Crystal record: Y4NiPd2PtAs4 (Pm)

This crystal was derived from YPdAs (Pnma) by replacing 50% of the Pd by Ni in an ordered pattern, then replacing 50% of the Ni by Pt in an ordered pattern.

The geometry is from r2SCAN (VASP, 450 eV cutoff) under symmetry constraints. Values from PBEsol (VASP) and the machine-learned potential MACE-MPA-0 follow a separate relaxation.

Computing times, on virtual CPUs of a shared Intel Xeon server
Method | k-points | One run
r2SCAN (VASP) | 4×7×4 | not given
r2SCAN (GPAW) | 4×7×4 | 5.9 min on 8 CPUs
PBEsol (VASP) | 4×7×4 | not given
r2SCAN-L (VASP) | 4×7×4 | not given
LAK (VASP) | 4×7×4 | not given
HSE06 (VASP) | 2×4×3 | not given
MACE-MPA-0 | n/a | under 1 s on 1 CPU
PBEsol+DMFT (w2dynamics) | 8×6×4 | not given
One run is the wall time to compute the 12-atom cell from scratch, at fixed geometry with those k-points, plus any analysis of its bands, orbitals and charges, which differs between methods. DMFT's k-points and times are for primitive cells, which can have fewer atoms, and one run covers its bands and all the iterations of its loop.

The properties listed below are for a state with no moment on Ni. The density of states is a broadened average over interpolated bands, and can be 20% or more from the value at the Fermi level itself.

The crystal is monoclinic (Pm). Its primitive cell in extended XYZ format, in Å:
12
Lattice="-0.0007 7.6144 0 0 0 4.225 7.3249 -0.0007 0" pbc="T T T"
As 3.156 5.793 1.056
As 4.27 2.001 3.169
As 6.576 5.76 3.169
As 0.628 2.071 1.056
Y 5.462 3.816 1.056
Y 1.881 3.844 3.169
Y 1.809 7.572 3.169
Y 5.522 0.017 1.056
Pd 0.636 5.611 1.056
Pd 3.049 1.752 1.056
Pt 6.734 1.817 3.169
Ni 4.224 5.629 3.169

Property | r2SCAN | PBEsol | MACE-MPA-0
Formation energy (eV/atom) | −1.288 | −1.181 | −1.149
Volume per atom (Å³) | 19.64 | 19.02 | 19.91
Bulk modulus (GPa) | n/a | n/a | 102
Density of states within 0.4 eV of E_F (states/eV per atom) | 0.32 | 0.35 | n/a

It has no band gap in r2SCAN. Dynamical mean-field theory (PBEsol+DMFT in w2dynamics; U = 8.5 eV and J = 0.93 eV on Ni d; a static U of 2 eV on As p) describes the paramagnet at 600 K. Such results depend on U and J, and some true Mott insulators stay metals. The paramagnet is a Fermi liquid. It has a mass enhancement of 1.0 and no large unscreened d moment.

At 0 K, MACE-MPA-0 finds no imaginary vibration in a supercell of 24 atoms. Its r2SCAN energy of mixing from Y2NiPdAs2 and Y2PdPtAs2 in the Pmc21 structure is +6 meV/atom.